Relaxed structures: CoNiSi2

Films of CoNiSi2 with (010) faces were cut to different thicknesses. Each has the bulk's composition, and bare surfaces. Indices refer to the conventional cell of the ordered crystal (Pmc21). The in-plane lattice was held at the bulk's, and all atoms relaxed.

The (010) surface of CoNiSi2 (Pmc21), 5.7 Å film, relaxed in PBEsol:
8
Lattice="5.1816 0 0 0 3.117 0 0 0 18.0864" pbc="T T F"
Co 2.713 0 6.666
Si 4.172 1.558 7.185
Si 0.944 0 7.935
Ni 2.535 1.558 8.771
Ni 5.126 1.558 9.315
Si 3.534 0 10.152
Si 1.581 1.558 10.901
Co 0.122 0 11.42

The (010) surface of CoNiSi2 (Pmc21), 17.2 Å film, relaxed in PBEsol:
24
Lattice="5.1816 0 0 0 3.117 0 0 0 29.5783" pbc="T T F"
Co 2.736 0 6.667
Si 4.203 1.558 7.189
Si 0.973 0 7.965
Ni 2.556 1.558 8.752
Ni 5.151 1.558 9.36
Si 3.526 0 10.122
Si 1.614 1.558 10.943
Co 0.023 0 11.593
Co 2.612 0 12.249
Si 4.21 1.558 12.9
Si 0.933 0 13.734
Ni 2.554 1.558 14.459
Ni 5.145 1.558 15.119
Si 3.524 0 15.844
Si 1.619 1.558 16.678
Co 0.021 0 17.33
Co 2.614 0 17.986
Si 4.205 1.558 18.635
Si 0.935 0 19.456
Ni 2.56 1.558 20.218
Ni 5.147 1.558 20.827
Si 3.563 0 21.614
Si 1.612 1.558 22.389
Co 0.145 0 22.912

The (010) surface of CoNiSi2 (Pmc21), 23.0 Å film, relaxed in PBEsol:
32
Lattice="5.1816 0 0 0 3.117 0 0 0 35.3242" pbc="T T F"
Co 2.74 0 6.67
Si 4.206 1.558 7.194
Si 0.978 0 7.97
Ni 2.56 1.558 8.756
Ni 5.155 1.558 9.364
Si 3.529 0 10.127
Si 1.618 1.558 10.948
Co 0.026 0 11.597
Co 2.616 0 12.253
Si 4.214 1.558 12.905
Si 0.937 0 13.74
Ni 2.558 1.558 14.463
Ni 5.148 1.558 15.123
Si 3.525 0 15.854
Si 1.62 1.558 16.686
Co 0.025 0 17.333
Co 2.615 0 17.991
Si 4.211 1.558 18.639
Si 0.934 0 19.47
Ni 2.557 1.558 20.201
Ni 5.148 1.558 20.861
Si 3.528 0 21.585
Si 1.623 1.558 22.419
Co 0.025 0 23.072
Co 2.617 0 23.728
Si 4.208 1.558 24.376
Si 0.938 0 25.197
Ni 2.564 1.558 25.96
Ni 5.151 1.558 26.568
Si 3.569 0 27.354
Si 1.615 1.558 28.13
Co 0.149 0 28.654
